Relaxed structures: Mg2In

In Mg2In, every Mg atom was replaced by Li, Ca or Sr. Each began in the structure of Mg2In, and the atoms and the lattice relaxed within its symmetry.

Mg2In (I4/mmm), relaxed in PBEsol (our DFT code):
{"group": "I4/mmm", "cell": {"a": 3.197, "c": 13.266}, "sites": [["In", "2a", 0, 0, 0], ["Mg", "4e", 0, 0, 0.3346]]}

Mg2In (I4/mmm), relaxed in rev-vdW-DF2 (VASP):
{"group": "I4/mmm", "cell": {"a": 3.22, "c": 13.321}, "sites": [["In", "2a", 0, 0, 0], ["Mg", "4e", 0, 0, 0.3333]]}

Mg2In (I4/mmm), relaxed in OFR2 (VASP):
{"group": "I4/mmm", "cell": {"a": 3.163, "c": 13.299}, "sites": [["In", "2a", 0, 0, 0], ["Mg", "4e", 0, 0, 0.3342]]}

Mg2In (I4/mmm), relaxed in rSCAN (VASP):
{"group": "I4/mmm", "cell": {"a": 3.2, "c": 13.321}, "sites": [["In", "2a", 0, 0, 0], ["Mg", "4e", 0, 0, 0.3345]]}

Li2In (I4/mmm), relaxed in r2SCAN (our DFT code):
{"group": "I4/mmm", "cell": {"a": 3.359, "c": 9.754}, "sites": [["In", "2a", 0, 0, 0], ["Li", "4e", 0, 0, 0.3292]]}

Li2In (I4/mmm), relaxed in PBEsol (our DFT code):
{"group": "I4/mmm", "cell": {"a": 3.326, "c": 9.665}, "sites": [["In", "2a", 0, 0, 0], ["Li", "4e", 0, 0, 0.3284]]}

Li2In (I4/mmm), relaxed in rev-vdW-DF2 (VASP):
{"group": "I4/mmm", "cell": {"a": 3.363, "c": 9.65}, "sites": [["In", "2a", 0, 0, 0], ["Li", "4e", 0, 0, 0.328]]}

Li2In (I4/mmm), relaxed in OFR2 (VASP):
{"group": "I4/mmm", "cell": {"a": 3.339, "c": 9.685}, "sites": [["In", "2a", 0, 0, 0], ["Li", "4e", 0, 0, 0.3305]]}

Li2In (I4/mmm), relaxed in rSCAN (VASP):
{"group": "I4/mmm", "cell": {"a": 3.347, "c": 9.754}, "sites": [["In", "2a", 0, 0, 0], ["Li", "4e", 0, 0, 0.3286]]}

Li2In (I4/mmm), relaxed in optB88-vdW (CP2K):
{"group": "I4/mmm", "cell": {"a": 3.415, "c": 9.729}, "sites": [["In", "2a", 0, 0, 0], ["Li", "4e", 0, 0, 0.3288]]}

Ca2In (I4/mmm), relaxed in r2SCAN (our DFT code) (doubtful: two programs disagree under PBEsol):
{"group": "I4/mmm", "cell": {"a": 3.818, "c": 13.682}, "sites": [["Ca", "4e", 0, 0, 0.36], ["In", "2a", 0, 0, 0]]}

Ca2In (I4/mmm), relaxed in PBEsol (our DFT code) (doubtful: two programs disagree under PBEsol):
{"group": "I4/mmm", "cell": {"a": 3.782, "c": 13.369}, "sites": [["Ca", "4e", 0, 0, 0.3588], ["In", "2a", 0, 0, 0]]}

Ca2In (I4/mmm), relaxed in rev-vdW-DF2 (VASP):
{"group": "I4/mmm", "cell": {"a": 3.802, "c": 13.4}, "sites": [["Ca", "4e", 0, 0, 0.3578], ["In", "2a", 0, 0, 0]]}

Ca2In (I4/mmm), relaxed in OFR2 (VASP):
{"group": "I4/mmm", "cell": {"a": 3.762, "c": 13.586}, "sites": [["Ca", "4e", 0, 0, 0.3588], ["In", "2a", 0, 0, 0]]}

Ca2In (I4/mmm), relaxed in rSCAN (VASP):
{"group": "I4/mmm", "cell": {"a": 3.834, "c": 13.63}, "sites": [["Ca", "4e", 0, 0, 0.36], ["In", "2a", 0, 0, 0]]}

Ca2In (I4/mmm), relaxed in optB88-vdW (CP2K):
{"group": "I4/mmm", "cell": {"a": 3.837, "c": 13.443}, "sites": [["Ca", "4e", 0, 0, 0.358], ["In", "2a", 0, 0, 0]]}

Sr2In (I4/mmm), relaxed in PBEsol (our DFT code):
{"group": "I4/mmm", "cell": {"a": 4.044, "c": 14.226}, "sites": [["In", "2a", 0, 0, 0], ["Sr", "4e", 0, 0, 0.3646]]}

Sr2In (I4/mmm), relaxed in rev-vdW-DF2 (VASP):
{"group": "I4/mmm", "cell": {"a": 4.072, "c": 14.246}, "sites": [["In", "2a", 0, 0, 0], ["Sr", "4e", 0, 0, 0.3635]]}

Sr2In (I4/mmm), relaxed in OFR2 (VASP):
{"group": "I4/mmm", "cell": {"a": 4.048, "c": 14.5}, "sites": [["In", "2a", 0, 0, 0], ["Sr", "4e", 0, 0, 0.3655]]}

Sr2In (I4/mmm), relaxed in rSCAN (VASP):
{"group": "I4/mmm", "cell": {"a": 4.104, "c": 14.694}, "sites": [["In", "2a", 0, 0, 0], ["Sr", "4e", 0, 0, 0.3666]]}

Sr2In (I4/mmm), relaxed in optB88-vdW (CP2K):
{"group": "I4/mmm", "cell": {"a": 4.106, "c": 14.389}, "sites": [["In", "2a", 0, 0, 0], ["Sr", "4e", 0, 0, 0.3637]]}

Li2In (I4/mmm), held on the lattice of Mg2In, relaxed in r2SCAN (our DFT code):
{"group": "I4/mmm", "cell": {"a": 3.199, "c": 13.361}, "sites": [["In", "2a", 0, 0, 0], ["Li", "4e", 0, 0, 0.3525]]}

Li2In (I4/mmm), held on the lattice of Mg2In, relaxed in PBEsol (our DFT code):
{"group": "I4/mmm", "cell": {"a": 3.197, "c": 13.266}, "sites": [["In", "2a", 0, 0, 0], ["Li", "4e", 0, 0, 0.3514]]}

Li2In (I4/mmm), held on the lattice of Mg2In, relaxed in rev-vdW-DF2 (VASP):
{"group": "I4/mmm", "cell": {"a": 3.22, "c": 13.32}, "sites": [["In", "2a", 0, 0, 0], ["Li", "4e", 0, 0, 0.3504]]}

Li2In (I4/mmm), held on the lattice of Mg2In, relaxed in optB88-vdW (CP2K):
{"group": "I4/mmm", "cell": {"a": 3.279, "c": 13.501}, "sites": [["In", "2a", 0, 0, 0], ["Li", "4e", 0, 0, 0.3523]]}
